Relaxed structures: BaSnO3

The amount of Au in BaSnO3 was varied, by putting it in place of one Ba atom in cells of 40 and 20 atoms. In each cell the atoms and the lattice relaxed.

Au substituting for Ba in BaSnO3 (Pm-3m), 12.5% Au, spin-polarized, relaxed in r2SCAN (VASP) (doubtful: the result may have an error that comes from the set-up or the analysis):
{"group": "Amm2", "cell": {"a": 8.18, "b": 11.688, "c": 11.798}, "sites": [["Au", "2b", 0.5, 0, 0.0629], ["Ba", "2a", 0, 0, 0.5057], ["Ba", "2a", 0, 0, 0.9939], ["Ba", "2b", 0.5, 0, 0.507], ["Ba", "4d", 0, 0.2459, 0.7493], ["Ba", "4e", 0.5, 0.2452, 0.7522], ["O", "2a", 0, 0, 0.2241], ["O", "2a", 0, 0, 0.7415], ["O", "2b", 0.5, 0, 0.2841], ["O", "2b", 0.5, 0, 0.7462], ["O", "4d", 0, 0.2387, 0.0171], ["O", "4e", 0.5, 0.2347, 0.4832], ["O", "8f", 0.2247, 0.1265, 0.3729], ["O", "8f", 0.2353, 0.1294, 0.8694], ["O", "8f", 0.2539, 0.1277, 0.6245], ["O", "8f", 0.2882, 0.1168, 0.118], ["Sn", "4c", 0.2497, 0, 0.2544], ["Sn", "4c", 0.2524, 0, 0.7523], ["Sn", "8f", 0.2529, 0.2478, 0.9975]]}

Au substituting for Ba in BaSnO3 (Pm-3m), 12.5% Au, spin-polarized, relaxed in PBEsol (VASP) (doubtful: the result may have an error that comes from the set-up or the analysis):
{"group": "Amm2", "cell": {"a": 8.157, "b": 11.656, "c": 11.799}, "sites": [["Au", "2b", 0.5, 0, 0.0672], ["Ba", "2a", 0, 0, 0.5064], ["Ba", "2a", 0, 0, 0.9928], ["Ba", "2b", 0.5, 0, 0.5091], ["Ba", "4d", 0, 0.2457, 0.749], ["Ba", "4e", 0.5, 0.2449, 0.7521], ["O", "2a", 0, 0, 0.2189], ["O", "2a", 0, 0, 0.7376], ["O", "2b", 0.5, 0, 0.289], ["O", "2b", 0.5, 0, 0.748], ["O", "4d", 0, 0.2375, 0.0214], ["O", "4e", 0.5, 0.2322, 0.4779], ["O", "8f", 0.2185, 0.1266, 0.3731], ["O", "8f", 0.2306, 0.1301, 0.8686], ["O", "8f", 0.2571, 0.1278, 0.6247], ["O", "8f", 0.2926, 0.1168, 0.1179], ["Sn", "4c", 0.249, 0, 0.255], ["Sn", "4c", 0.2522, 0, 0.7524], ["Sn", "8f", 0.2528, 0.2478, 0.9974]]}

Au substituting for Ba in BaSnO3 (Pm-3m), 25% Au, spin-polarized, relaxed in r2SCAN (VASP) (doubtful: the result may have an error that comes from the set-up or the analysis):
{"group": "Fmm2", "cell": {"a": 8.073, "b": 11.748, "c": 11.854}, "sites": [["Au", "4a", 0, 0, 0.9166], ["Ba", "4a", 0, 0, 0.4786], ["Ba", "8c", 0, 0.2481, 0.7273], ["O", "4a", 0, 0, 0.2536], ["O", "4a", 0, 0, 0.7009], ["O", "8c", 0, 0.2263, 0.4725], ["O", "16e", 0.2176, 0.1175, 0.8623], ["O", "16e", 0.2402, 0.1327, 0.1128], ["Sn", "8b", 0.25, 0.25, 0.4831], ["Sn", "8d", 0.2466, 0, 0.2222]]}

Au substituting for Ba in BaSnO3 (Pm-3m), 25% Au, spin-polarized, relaxed in PBEsol (VASP) (doubtful: the result may have an error that comes from the set-up or the analysis):
{"group": "Fmm2", "cell": {"a": 8.054, "b": 11.746, "c": 11.844}, "sites": [["Au", "4a", 0, 0, 0.9131], ["Ba", "4a", 0, 0, 0.4779], ["Ba", "8c", 0, 0.2466, 0.7271], ["O", "4a", 0, 0, 0.256], ["O", "4a", 0, 0, 0.6973], ["O", "8c", 0, 0.2233, 0.4701], ["O", "16e", 0.2148, 0.1164, 0.8633], ["O", "16e", 0.2394, 0.1346, 0.1146], ["Sn", "8b", 0.25, 0.25, 0.483], ["Sn", "8d", 0.2461, 0, 0.2218]]}
